Relaxed structures: TaRuFeAl

Films of TaRuFeAl with (110) faces were cut to different thicknesses. Each has the bulk's composition, and bare surfaces. The in-plane lattice was held at the bulk's, and all atoms relaxed.

The (110) surface of TaRuFeAl (F-43m), 4.2 Å film, spin-polarized, relaxed in r2SCAN:
8
Lattice="6.0231 0 0 0 4.259 0 0 0 15.1215" pbc="T T F"
Al 6.018 2.129 6.392
Fe 4.589 0 6.528
Ta 3.01 2.129 6.538
Ru 1.44 0 6.577
Ru 4.452 2.129 8.545
Ta 6.022 0 8.583
Fe 1.578 2.129 8.594
Al 3.007 0 8.73

The (110) surface of TaRuFeAl (F-43m), 4.2 Å film, spin-polarized, relaxed in PBEsol (doubtful):
8
Lattice="6.0005 0 0 0 4.243 0 0 0 15.1215" pbc="T T F"
Al 5.952 2.121 6.416
Ru 1.431 0 6.543
Ta 3.032 2.121 6.557
Fe 4.587 0 6.667
Fe 1.587 2.121 8.454
Ta 0.031 0 8.565
Ru 4.431 2.121 8.578
Al 2.952 0 8.706

The (110) surface of TaRuFeAl (F-43m), 4.2 Å film, spin-polarized, relaxed in r2SCAN+rVV10:
8
Lattice="6.0093 0 0 0 4.2492 0 0 0 15.1215" pbc="T T F"
Al 6.003 2.125 6.384
Fe 4.578 0 6.533
Ta 3.005 2.125 6.535
Ru 1.437 0 6.578
Ru 4.442 2.125 8.544
Ta 0 0 8.586
Fe 1.574 2.125 8.588
Al 2.998 0 8.738

The (110) surface of TaRuFeAl (F-43m), 8.5 Å film, spin-polarized, relaxed in r2SCAN:
16
Lattice="6.0231 0 0 0 4.259 0 0 0 19.3645" pbc="T T F"
Al 6.015 2.129 6.382
Ru 1.46 0 6.529
Fe 4.577 0 6.49
Ta 2.972 2.129 6.535
Ta 0.019 0 8.603
Al 3.002 0 8.607
Fe 1.528 2.129 8.587
Ru 4.52 2.129 8.609
Ru 1.509 0 10.755
Fe 4.54 0 10.777
Ta 3.031 2.129 10.762
Al 6.013 2.129 10.758
Ta 5.983 0 12.83
Ru 4.471 2.129 12.836
Fe 1.565 2.129 12.874
Al 3.003 0 12.983

The (110) surface of TaRuFeAl (F-43m), 8.5 Å film, spin-polarized, relaxed in PBEsol (doubtful):
16
Lattice="6.0005 0 0 0 4.243 0 0 0 19.3645" pbc="T T F"
Al 5.969 2.121 6.38
Ta 3.003 2.121 6.531
Ru 1.456 0 6.562
Fe 4.538 0 6.635
Ta 0.012 0 8.61
Al 2.994 0 8.615
Fe 1.533 2.121 8.587
Ru 4.498 2.121 8.617
Ru 1.498 0 10.748
Al 5.994 2.121 10.75
Fe 4.534 0 10.778
Ta 3.012 2.121 10.755
Fe 1.538 2.121 12.73
Ta 0.002 0 12.834
Ru 4.456 2.121 12.803
Al 2.968 0 12.984

The (110) surface of TaRuFeAl (F-43m), 8.5 Å film, spin-polarized, relaxed in r2SCAN+rVV10:
16
Lattice="6.0093 0 0 0 4.2492 0 0 0 19.3645" pbc="T T F"
Al 5.999 2.125 6.381
Ru 1.457 0 6.535
Fe 4.566 0 6.499
Ta 2.966 2.125 6.535
Ta 0.019 0 8.607
Al 2.995 0 8.61
Fe 1.524 2.125 8.59
Ru 4.51 2.125 8.61
Ru 1.506 0 10.754
Fe 4.529 0 10.775
Ta 3.023 2.125 10.757
Al 6 2.125 10.755
Ta 5.97 0 12.829
Ru 4.462 2.125 12.829
Fe 1.562 2.125 12.866
Al 2.995 0 12.984

The (110) surface of TaRuFeAl (F-43m), 12.7 Å film, relaxed in r2SCAN:
24
Lattice="6.0231 0 0 0 4.259 0 0 0 23.6075" pbc="T T F"
Al 5.987 2.129 6.374
Ru 1.466 0 6.549
Ta 3.035 2.129 6.504
Fe 4.552 0 6.632
Ta 0.001 0 8.593
Al 3.004 0 8.6
Fe 1.53 2.129 8.585
Ru 4.507 2.129 8.612
Ru 1.51 0 10.74
Al 0.004 2.129 10.743
Ta 3.015 2.129 10.736
Fe 4.518 0 10.751
Ta 0.004 0 12.872
Al 3.015 0 12.864
Fe 1.506 2.129 12.856
Ru 4.522 2.129 12.867
Ru 1.495 0 14.996
Fe 4.541 0 15.022
Ta 3.012 2.129 15.014
Al 6.015 2.129 15.008
Fe 1.54 2.129 16.976
Ta 0.023 0 17.104
Ru 4.478 2.129 17.058
Al 2.975 0 17.233

The (110) surface of TaRuFeAl (F-43m), 12.7 Å film, relaxed in PBEsol:
24
Lattice="6.0005 0 0 0 4.243 0 0 0 23.6075" pbc="T T F"
Al 5.964 2.121 6.377
Ta 3.017 2.121 6.524
Ru 1.461 0 6.568
Fe 4.535 0 6.654
Ta 0.002 0 8.602
Al 2.992 0 8.615
Fe 1.526 2.121 8.599
Ru 4.493 2.121 8.622
Ru 1.504 0 10.745
Al 0.004 2.121 10.747
Ta 3.004 2.121 10.737
Fe 4.502 0 10.757
Ta 0.004 0 12.87
Al 3.004 0 12.86
Fe 1.502 2.121 12.851
Ru 4.504 2.121 12.862
Ru 1.493 0 14.985
Fe 4.526 0 15.009
Ta 3.002 2.121 15.005
Al 5.992 2.121 14.992
Fe 1.535 2.121 16.954
Ru 4.461 2.121 17.04
Ta 0.017 0 17.084
Al 2.964 0 17.23

The (110) surface of TaRuFeAl (F-43m), 12.7 Å film, relaxed in r2SCAN+rVV10:
24
Lattice="6.0093 0 0 0 4.2492 0 0 0 23.6075" pbc="T T F"
Al 5.973 2.125 6.379
Ta 3.028 2.125 6.511
Ru 1.462 0 6.558
Fe 4.542 0 6.64
Ta 0.001 0 8.601
Al 2.997 0 8.607
Fe 1.526 2.125 8.592
Ru 4.497 2.125 8.618
Ru 1.506 0 10.743
Al 0.004 2.125 10.745
Ta 3.008 2.125 10.738
Fe 4.508 0 10.754
Ta 0.004 0 12.87
Al 3.008 0 12.862
Fe 1.503 2.125 12.854
Ru 4.511 2.125 12.864
Ru 1.492 0 14.989
Fe 4.53 0 15.016
Ta 3.006 2.125 15.006
Al 6.001 2.125 15.001
Fe 1.538 2.125 16.967
Ru 4.467 2.125 17.049
Ta 0.023 0 17.097
Al 2.968 0 17.228

The (110) surface of TaRuFeAl (F-43m), 17.0 Å film, relaxed in r2SCAN:
32
Lattice="6.0231 0 0 0 4.259 0 0 0 27.8505" pbc="T T F"
Al 5.987 2.129 6.366
Ru 1.466 0 6.541
Ta 3.035 2.129 6.494
Fe 4.553 0 6.623
Ta 0 0 8.585
Al 3.003 0 8.591
Fe 1.53 2.129 8.576
Ru 4.506 2.129 8.603
Ru 1.51 0 10.733
Fe 4.518 0 10.742
Al 0.003 2.129 10.734
Ta 3.015 2.129 10.726
Ta 0 0 12.859
Al 3.013 0 12.859
Fe 1.505 2.129 12.859
Ru 4.518 2.129 12.861
Ru 1.506 0 14.989
Fe 4.517 0 14.992
Al 0.001 2.129 14.991
Ta 3.012 2.129 14.991
Ta 0.004 0 17.125
Al 3.014 0 17.117
Fe 1.507 2.129 17.108
Ru 4.521 2.129 17.117
Ru 1.494 0 19.247
Fe 4.541 0 19.274
Ta 3.012 2.129 19.266
Al 6.015 2.129 19.259
Fe 1.541 2.129 21.228
Ru 4.477 2.129 21.31
Ta 0.024 0 21.356
Al 2.975 0 21.484

The (110) surface of TaRuFeAl (F-43m), 17.0 Å film, relaxed in PBEsol:
32
Lattice="6.0005 0 0 0 4.243 0 0 0 27.8505" pbc="T T F"
Al 5.965 2.121 6.376
Ta 3.019 2.121 6.523
Ru 1.462 0 6.567
Fe 4.533 0 6.654
Ta 0.001 0 8.6
Al 2.991 0 8.614
Fe 1.526 2.121 8.599
Ru 4.493 2.121 8.622
Ru 1.503 0 10.746
Al 0.003 2.121 10.745
Ta 3.004 2.121 10.734
Fe 4.502 0 10.756
Ta 0 0 12.862
Al 3.001 0 12.863
Fe 1.5 2.121 12.863
Ru 4.5 2.121 12.866
Ru 1.5 0 14.985
Fe 4.5 0 14.988
Al 0.001 2.121 14.988
Ta 3 2.121 14.988
Ta 0.004 0 17.116
Al 3.003 0 17.106
Fe 1.502 2.121 17.094
Ru 4.504 2.121 17.105
Ru 1.492 0 19.229
Al 5.992 2.121 19.236
Fe 4.526 0 19.252
Ta 3.002 2.121 19.251
Fe 1.533 2.121 21.196
Ta 0.018 0 21.327
Ru 4.462 2.121 21.283
Al 2.965 0 21.474

The (110) surface of TaRuFeAl (F-43m), 17.0 Å film, relaxed in r2SCAN+rVV10:
32
Lattice="6.0093 0 0 0 4.2492 0 0 0 27.8505" pbc="T T F"
Al 5.973 2.125 6.375
Ta 3.028 2.125 6.507
Ru 1.462 0 6.555
Fe 4.542 0 6.637
Ta 0.001 0 8.597
Al 2.996 0 8.603
Fe 1.526 2.125 8.589
Ru 4.496 2.125 8.615
Ru 1.506 0 10.741
Fe 4.508 0 10.75
Al 0.003 2.125 10.74
Ta 3.008 2.125 10.732
Ta 0 0 12.861
Al 3.006 0 12.862
Fe 1.502 2.125 12.861
Ru 4.507 2.125 12.864
Ru 1.503 0 14.987
Fe 4.507 0 14.989
Al 0.001 2.125 14.989
Ta 3.005 2.125 14.989
Ta 0.004 0 17.118
Al 3.008 0 17.11
Fe 1.504 2.125 17.101
Ru 4.511 2.125 17.11
Ru 1.492 0 19.236
Al 6.001 2.125 19.248
Fe 4.53 0 19.262
Ta 3.005 2.125 19.254
Fe 1.538 2.125 21.214
Ta 0.023 0 21.344
Ru 4.467 2.125 21.296
Al 2.968 0 21.475
